Relaxed structures: CaHfGeO5

In CaHfGeO5, one O atom in 20 (site 1 of 3) was replaced by N, F or Cl. All runs used one cell of 32 atoms, in which the atoms and the lattice relaxed.

CaHfGeO5 (C2/c), relaxed in PBEsol:
{"group": "C2/c", "cell": {"a": 6.814, "b": 9.084, "c": 7.434, "beta": 113.44}, "sites": [["Ca", "4e", 0, 0.3292, 0.75], ["Ge", "4e", 0, 0.3213, 0.25], ["Hf", "4a", 0, 0, 0], ["O", "4e", 0, 0.0845, 0.75], ["O", "8f", 0.1125, 0.2103, 0.1206], ["O", "8f", 0.1795, 0.4439, 0.4193]]}

CaHfGeO5 (C2/c), relaxed in r2SCAN+rVV10:
{"group": "C2/c", "cell": {"a": 6.777, "b": 9.091, "c": 7.397, "beta": 113.14}, "sites": [["Ca", "4e", 0, 0.3308, 0.75], ["Ge", "4e", 0, 0.3207, 0.25], ["Hf", "4a", 0, 0, 0], ["O", "4e", 0, 0.0851, 0.75], ["O", "8f", 0.1138, 0.2097, 0.1222], ["O", "8f", 0.1785, 0.4416, 0.4209]]}

N substituting for O (site 1 of 3) in CaHfGeO5 (C2/c), 1 in 20, spin-polarized, relaxed in r2SCAN:
32
Lattice="-6.823 0 0.0165 0.4129 -4.5554 6.9047 0.4129 4.5554 6.9047" pbc="T T T"
Hf -0.008 0.019 0.068
O -0.779 -0.787 1.757
O -3.442 -0.567 2.902
Hf -1.503 -0.024 3.473
O -6.39 0.552 4.045
O -4.528 2.621 4.247
O -1.09 -1.9 4.343
Ge -2.249 -2.915 5.185
Ca -5.66 -1.479 5.193
O -2.249 0.744 5.185
Ge -5.66 1.665 5.193
Ca -2.249 2.99 5.185
O -3.408 -1.9 6.026
O 0.031 2.621 6.123
O -1.493 -4.033 6.304
O -4.93 0.552 6.341
Hf -2.995 -0.024 6.897
O -1.056 -0.567 7.467
O -4.456 4.073 7.499
O -2.579 1.923 7.692
O -6.031 -2.676 7.899
Ca -0.261 1.542 8.451
O -3.718 -0.787 8.613
Ge -3.712 2.92 8.594
Ge -0.373 -1.635 8.68
Ca -3.824 -3.013 8.823
O -4.877 1.879 9.391
O -1.506 -2.632 9.582
O 0.371 -0.482 9.775
Hf -4.49 0.019 10.301
O -2.592 0.523 10.97
N -5.248 0.777 12.098

N substituting for O (site 1 of 3) in CaHfGeO5 (C2/c), 1 in 20, spin-polarized, relaxed in PBEsol:
32
Lattice="-6.8047 0 0.0184 0.4099 -4.5447 6.8988 0.4099 4.5447 6.8988" pbc="T T T"
Hf -0.003 0.024 0.069
O -0.783 -0.794 1.752
O -3.435 -0.56 2.915
Hf -1.496 -0.027 3.47
O -6.363 0.539 4.029
O -4.509 2.615 4.236
O -1.072 -1.889 4.347
Ge -2.244 -2.907 5.181
Ca -5.647 -1.482 5.19
O -2.244 0.745 5.181
Ge -5.647 1.66 5.19
Ca -2.244 2.978 5.181
O -3.417 -1.889 6.015
O 0.02 2.615 6.126
O -1.49 -4.034 6.303
O -4.93 0.539 6.352
Hf -2.993 -0.027 6.892
O -1.054 -0.56 7.446
O -4.438 4.084 7.491
O -2.563 1.919 7.671
O -6.008 -2.672 7.9
Ca -0.25 1.54 8.409
O -3.706 -0.794 8.61
Ge -3.697 2.915 8.585
Ge -0.382 -1.629 8.676
Ca -3.829 -3.005 8.851
O -4.875 1.872 9.379
O -1.516 -2.626 9.59
O 0.36 -0.46 9.769
Hf -4.486 0.024 10.293
O -2.589 0.511 10.958
N -5.237 0.775 12.089

N substituting for O (site 1 of 3) in CaHfGeO5 (C2/c), 1 in 20, spin-polarized, relaxed in r2SCAN+rVV10:
32
Lattice="-6.7724 0 0.0029 0.4235 -4.5486 6.8784 0.4235 4.5486 6.8784" pbc="T T T"
Hf -0.008 0.019 0.068
O -0.773 -0.798 1.747
O -3.426 -0.575 2.906
Hf -1.484 -0.024 3.456
O -6.318 0.559 3.995
O -4.472 2.624 4.228
O -1.059 -1.891 4.33
Ge -2.222 -2.908 5.16
Ca -5.608 -1.466 5.161
O -2.222 0.753 5.16
Ge -5.608 1.666 5.161
Ca -2.222 2.997 5.16
O -3.385 -1.891 5.99
O 0.028 2.624 6.092
O -1.486 -4.021 6.296
O -4.899 0.559 6.328
Hf -2.96 -0.024 6.864
O -1.018 -0.575 7.413
O -4.393 4.061 7.444
O -2.532 1.913 7.663
O -5.958 -2.677 7.861
Ca -0.238 1.528 8.408
Ge -0.355 -1.636 8.643
O -3.671 -0.798 8.573
Ge -3.665 2.913 8.555
Ca -3.783 -3.02 8.79
O -4.835 1.871 9.34
O -1.489 -2.635 9.535
O 0.372 -0.487 9.754
Hf -4.436 0.019 10.252
O -2.534 0.528 10.902
N -5.185 0.788 12.04

N substituting for O (site 1 of 3) in CaHfGeO5 (C2/c), 1 in 20, spin-polarized, relaxed in HSE06:
32
Lattice="-6.8686 0 0.0322 0.3998 -4.5534 6.9226 0.3998 4.5534 6.9226" pbc="T T T"
Hf -0.013 0.016 0.071
O -0.785 -0.777 1.766
O -3.455 -0.556 2.889
Hf -1.523 -0.022 3.487
O -6.463 0.542 4.098
O -4.588 2.613 4.262
O -1.127 -1.904 4.353
Ge -2.276 -2.919 5.204
Ca -5.71 -1.486 5.22
O -2.276 0.736 5.204
Ge -5.71 1.659 5.22
Ca -2.276 2.978 5.204
O -3.425 -1.904 6.055
O 0.037 2.613 6.146
O -1.504 -4.04 6.304
O -4.957 0.542 6.342
Hf -3.028 -0.022 6.921
O -1.097 -0.556 7.519
O -4.522 4.078 7.549
O -2.633 1.93 7.714
O -6.106 -2.671 7.931
Ca -0.286 1.552 8.491
O -3.767 -0.777 8.642
Ge -3.76 2.923 8.623
Ge -0.392 -1.63 8.708
Ca -3.866 -3.001 8.84
O -4.914 1.882 9.432
O -1.519 -2.623 9.617
O 0.371 -0.475 9.782
Hf -4.539 0.016 10.338
O -2.647 0.513 11.027
N -5.31 0.769 12.143

F substituting for O (site 1 of 3) in CaHfGeO5 (C2/c), 1 in 20, relaxed in r2SCAN:
32
Lattice="-6.8431 0 0.0525 0.3778 -4.5783 6.9016 0.3778 4.5783 6.9016" pbc="T T T"
Hf -0.08 -0.076 0.123
O -0.753 -0.801 1.778
O -3.456 -0.488 2.843
Hf -1.548 0.04 3.484
O -6.451 0.541 4.106
O -1.115 -1.916 4.292
O -4.531 2.735 4.401
Ge -2.283 -2.903 5.196
Ca -5.704 -1.485 5.222
O -2.283 0.768 5.196
Ge -5.704 1.688 5.222
Ca -2.283 3.032 5.196
O -0.035 2.735 5.99
O -3.451 -1.916 6.1
O -1.571 -4.044 6.347
O -4.958 0.541 6.338
Hf -3.017 0.04 6.908
O -1.11 -0.488 7.548
O -4.574 4.018 7.488
O -6.065 -2.679 7.696
O -2.672 1.892 7.817
Ca -3.692 -3.067 8.403
Ge -0.336 -1.666 8.612
O -3.812 -0.801 8.614
Ge -3.852 2.912 8.681
Ca -0.496 1.511 8.89
O -1.515 -2.686 9.476
O -4.966 1.899 9.649
O 0.386 -0.56 9.805
Hf -4.486 -0.076 10.269
O -2.617 0.535 10.946
F -5.327 0.764 12.124

F substituting for O (site 1 of 3) in CaHfGeO5 (C2/c), 1 in 20, relaxed in PBEsol:
32
Lattice="-6.8269 0 0.0587 0.3705 -4.5678 6.8949 0.3705 4.5678 6.8949" pbc="T T T"
Hf -0.084 -0.078 0.126
O -0.753 -0.81 1.78
O -3.455 -0.47 2.849
Hf -1.549 0.043 3.481
O -6.435 0.528 4.099
O -1.102 -1.907 4.285
O -4.508 2.738 4.41
Ge -2.282 -2.894 5.193
Ca -5.696 -1.481 5.223
O -2.282 0.773 5.193
Ge -5.696 1.686 5.223
Ca -2.282 3.024 5.193
O -0.056 2.738 5.977
O -3.462 -1.907 6.102
O -4.956 0.528 6.346
O -1.589 -4.045 6.362
Hf -3.016 0.043 6.905
O -1.109 -0.47 7.537
O -4.571 4.016 7.475
O -6.044 -2.676 7.681
O -2.664 1.884 7.816
Ca -3.681 -3.062 8.374
Ge -0.338 -1.663 8.601
O -3.811 -0.81 8.606
Ge -3.856 2.905 8.68
Ca -0.513 1.505 8.908
O -1.53 -2.684 9.466
O -4.977 1.892 9.659
O 0.377 -0.552 9.807
Hf -4.48 -0.078 10.261
O -2.605 0.523 10.919
F -5.325 0.763 12.118

F substituting for O (site 1 of 3) in CaHfGeO5 (C2/c), 1 in 20, relaxed in r2SCAN+rVV10:
32
Lattice="-6.7905 0 0.0358 0.3915 -4.5725 6.8734 0.3915 4.5725 6.8734" pbc="T T T"
Hf -0.078 -0.076 0.12
O -0.74 -0.813 1.77
O -3.44 -0.492 2.841
Hf -1.529 0.041 3.464
O -6.377 0.547 4.054
O -1.082 -1.906 4.278
O -4.474 2.738 4.378
Ge -2.253 -2.896 5.168
Ca -5.648 -1.474 5.186
O -2.253 0.781 5.168
Ge -5.648 1.686 5.186
Ca -2.253 3.039 5.168
O -0.032 2.738 5.958
O -3.423 -1.906 6.059
O -1.563 -4.031 6.34
O -4.919 0.547 6.319
Hf -2.976 0.041 6.873
O -4.506 4.005 7.422
O -1.066 -0.492 7.496
O -5.984 -2.681 7.648
O -2.622 1.884 7.785
Ca -3.638 -3.073 8.348
Ge -0.308 -1.667 8.575
O -3.765 -0.813 8.567
Ge -3.806 2.906 8.635
Ca -0.476 1.499 8.862
O -1.492 -2.688 9.425
O -4.92 1.891 9.598
O 0.391 -0.568 9.788
Hf -4.427 -0.076 10.217
O -2.551 0.541 10.871
F -5.257 0.77 12.06

F substituting for O (site 1 of 3) in CaHfGeO5 (C2/c), 1 in 20, relaxed in HSE06:
32
Lattice="-6.8938 0 0.0696 0.3635 -4.574 6.9265 0.3635 4.574 6.9265" pbc="T T T"
Hf -0.082 -0.076 0.127
O -0.765 -0.789 1.786
O -3.466 -0.478 2.834
Hf -1.567 0.04 3.502
O -6.526 0.532 4.163
O -1.154 -1.923 4.303
O -4.594 2.724 4.421
Ge -2.313 -2.906 5.221
O -2.313 0.755 5.221
Ca -2.313 3.018 5.221
Ca -5.759 -1.492 5.256
Ge -5.759 1.682 5.256
O -0.031 2.724 6.02
O -3.471 -1.923 6.139
O -1.574 -4.051 6.345
O -4.993 0.532 6.348
Hf -3.058 0.04 6.94
O -1.159 -0.478 7.608
O -4.645 4.022 7.557
O -6.155 -2.669 7.744
O -2.732 1.899 7.846
Ca -3.747 -3.052 8.452
Ge -0.365 -1.658 8.645
O -3.86 -0.789 8.656
Ge -3.897 2.916 8.723
Ca -0.515 1.522 8.917
O -1.529 -2.675 9.522
O -5 1.905 9.694
O 0.383 -0.552 9.811
Hf -4.543 -0.076 10.314
O -2.688 0.523 11.024
F -5.396 0.754 12.182

Cl substituting for O (site 1 of 3) in CaHfGeO5 (C2/c), 1 in 20, relaxed in r2SCAN:
32
Lattice="-6.727 0 0.1673 0.2574 -4.6123 7.1867 0.2574 4.6123 7.1867" pbc="T T T"
Hf -0.239 -0.163 0.358
O -0.839 -0.889 2.025
O -3.511 -0.586 3.05
Hf -1.656 0.073 3.704
O -6.475 0.75 4.435
O -1.127 -1.783 4.55
O -4.499 2.835 4.664
Ge -2.33 -2.894 5.453
Ca -5.693 -1.152 5.536
O -2.33 0.816 5.453
Ge -5.693 1.881 5.536
Ca -2.33 3.105 5.453
O -0.16 2.835 6.241
O -3.532 -1.783 6.356
O -4.911 0.75 6.638
O -1.849 -4.136 6.817
Hf -3.004 0.073 7.201
O -1.148 -0.586 7.855
O -4.703 3.917 7.948
O -6.106 -2.862 8.326
O -2.711 1.852 8.298
Ca -3.68 -3.164 8.448
O -3.82 -0.889 8.881
Ge -0.475 -1.757 8.986
Ge -3.926 2.856 9.107
Ca -0.721 1.449 9.644
O -1.691 -2.761 9.794
O -5.022 1.75 9.933
O 0.302 -0.696 10.144
Hf -4.42 -0.163 10.547
O -2.553 0.477 11.275
Cl -5.436 0.847 12.723

Cl substituting for O (site 1 of 3) in CaHfGeO5 (C2/c), 1 in 20, relaxed in PBEsol:
32
Lattice="-6.7057 0 0.169 0.2545 -4.6014 7.1769 0.2545 4.6014 7.1769" pbc="T T T"
Hf -0.24 -0.161 0.36
O -0.842 -0.895 2.024
O -3.51 -0.579 3.067
Hf -1.654 0.075 3.699
O -6.451 0.738 4.421
O -1.111 -1.778 4.539
O -4.474 2.838 4.66
Ge -2.324 -2.884 5.446
O -2.324 0.824 5.446
Ca -2.324 3.104 5.446
Ca -5.677 -1.15 5.531
Ge -5.677 1.88 5.531
O -0.174 2.838 6.232
O -3.537 -1.778 6.353
O -4.902 0.738 6.64
O -1.852 -4.131 6.813
Hf -2.994 0.075 7.193
O -1.138 -0.579 7.825
O -4.688 3.913 7.928
O -6.071 -2.858 8.302
O -2.696 1.835 8.301
Ca -3.669 -3.153 8.423
O -3.806 -0.895 8.868
Ge -0.472 -1.753 8.966
Ge -3.921 2.848 9.103
Ca -0.724 1.449 9.646
O -1.697 -2.766 9.768
O -5.027 1.744 9.936
O 0.295 -0.688 10.141
Hf -4.407 -0.161 10.533
O -2.541 0.471 11.256
Cl -5.422 0.842 12.707

Cl substituting for O (site 1 of 3) in CaHfGeO5 (C2/c), 1 in 20, relaxed in r2SCAN+rVV10:
32
Lattice="-6.6847 0 0.1522 0.2712 -4.6047 7.1553 0.2712 4.6047 7.1553" pbc="T T T"
Hf -0.237 -0.164 0.354
O -0.832 -0.896 2.016
O -3.504 -0.584 3.047
Hf -1.641 0.074 3.683
O -6.416 0.75 4.386
O -1.107 -1.777 4.532
O -4.453 2.83 4.631
Ge -2.303 -2.888 5.424
O -2.303 0.828 5.424
Ca -2.303 3.109 5.424
Ca -5.646 -1.146 5.5
Ge -5.646 1.875 5.5
O -0.154 2.83 6.216
O -3.499 -1.777 6.316
O -4.875 0.75 6.614
O -1.832 -4.123 6.79
Hf -2.966 0.074 7.164
O -1.103 -0.584 7.8
O -4.647 3.903 7.884
O -6.038 -2.861 8.277
O -2.666 1.847 8.259
Ca -3.641 -3.165 8.408
O -3.775 -0.896 8.831
Ge -0.451 -1.754 8.943
Ge -3.885 2.851 9.059
Ca -0.694 1.439 9.594
O -1.67 -2.757 9.743
O -4.983 1.744 9.877
O 0.311 -0.701 10.118
Hf -4.37 -0.164 10.493
O -2.504 0.481 11.212
Cl -5.375 0.848 12.655

Cl substituting for O (site 1 of 3) in CaHfGeO5 (C2/c), 1 in 20, relaxed in HSE06:
32
Lattice="-6.7577 0 0.181 0.2445 -4.61 7.2079 0.2445 4.61 7.2079" pbc="T T T"
Hf -0.24 -0.163 0.363
O -0.845 -0.884 2.033
O -3.512 -0.587 3.049
Hf -1.667 0.071 3.721
O -6.52 0.747 4.477
O -1.151 -1.789 4.571
O -4.54 2.839 4.693
Ge -2.351 -2.897 5.474
O -2.351 0.808 5.474
Ca -2.351 3.098 5.474
Ca -5.73 -1.155 5.564
Ge -5.73 1.883 5.564
O -0.162 2.839 6.254
O -3.551 -1.789 6.377
O -4.94 0.747 6.651
O -1.859 -4.136 6.822
Hf -3.035 0.071 7.226
O -1.19 -0.587 7.898
O -4.75 3.922 8.004
O -2.754 1.848 8.331
O -6.166 -2.857 8.359
Ca -3.714 -3.155 8.478
O -3.857 -0.884 8.914
Ge -0.498 -1.755 9.012
Ge -3.959 2.855 9.144
Ca -0.743 1.455 9.678
O -1.703 -2.762 9.824
O -5.049 1.753 9.978
O 0.293 -0.688 10.151
Hf -4.461 -0.163 10.584
O -2.598 0.474 11.333
Cl -5.485 0.845 12.772
